Relaxed structures: FeRh

Films of FeRh with (110) faces were cut to different thicknesses. Each has the bulk's composition, and bare surfaces. The in-plane lattice was held at the bulk's, and all atoms relaxed.

The (110) surface of FeRh (Pm-3m), 6.3 Å film, spin-polarized, relaxed in PBEsol (Quantum ESPRESSO):
6
Lattice="2.9661 0 0 0 4.1947 0 0 0 17.192" pbc="T T F"
Fe 1.483 0 6.462
Rh 0 2.097 6.592
Rh 0 0 8.596
Fe 1.483 2.097 8.596
Rh 0 2.097 10.6
Fe 1.483 0 10.73

The (110) surface of FeRh (Pm-3m), 8.4 Å film, spin-polarized, relaxed in PBEsol (Quantum ESPRESSO):
8
Lattice="2.9661 0 0 0 4.1947 0 0 0 19.288" pbc="T T F"
Fe 1.483 0 6.446
Rh 0 2.097 6.599
Rh 0 0 8.574
Fe 1.483 2.097 8.594
Fe 1.483 0 10.694
Rh 0 2.097 10.714
Rh 0 0 12.689
Fe 1.483 2.097 12.842

The (110) surface of FeRh (Pm-3m), 10.5 Å film, spin-polarized, relaxed in PBEsol (Quantum ESPRESSO):
10
Lattice="2.9661 0 0 0 4.1947 0 0 0 21.384" pbc="T T F"
Fe 1.483 0 6.44
Rh 0 2.097 6.594
Rh 0 0 8.583
Fe 1.483 2.097 8.58
Fe 1.483 0 10.692
Rh 0 2.097 10.692
Rh 0 0 12.801
Fe 1.483 2.097 12.804
Rh 0 2.097 14.79
Fe 1.483 0 14.944

The (110) surface of FeRh (Pm-3m), 12.6 Å film, spin-polarized, relaxed in PBEsol (Quantum ESPRESSO):
12
Lattice="2.9661 0 0 0 4.1947 0 0 0 23.4799" pbc="T T F"
Fe 1.483 0 6.442
Rh 0 2.097 6.595
Rh 0 0 8.585
Fe 1.483 2.097 8.58
Fe 1.483 0 10.689
Rh 0 2.097 10.695
Rh 0 0 12.785
Fe 1.483 2.097 12.791
Fe 1.483 0 14.9
Rh 0 2.097 14.895
Rh 0 0 16.885
Fe 1.483 2.097 17.038
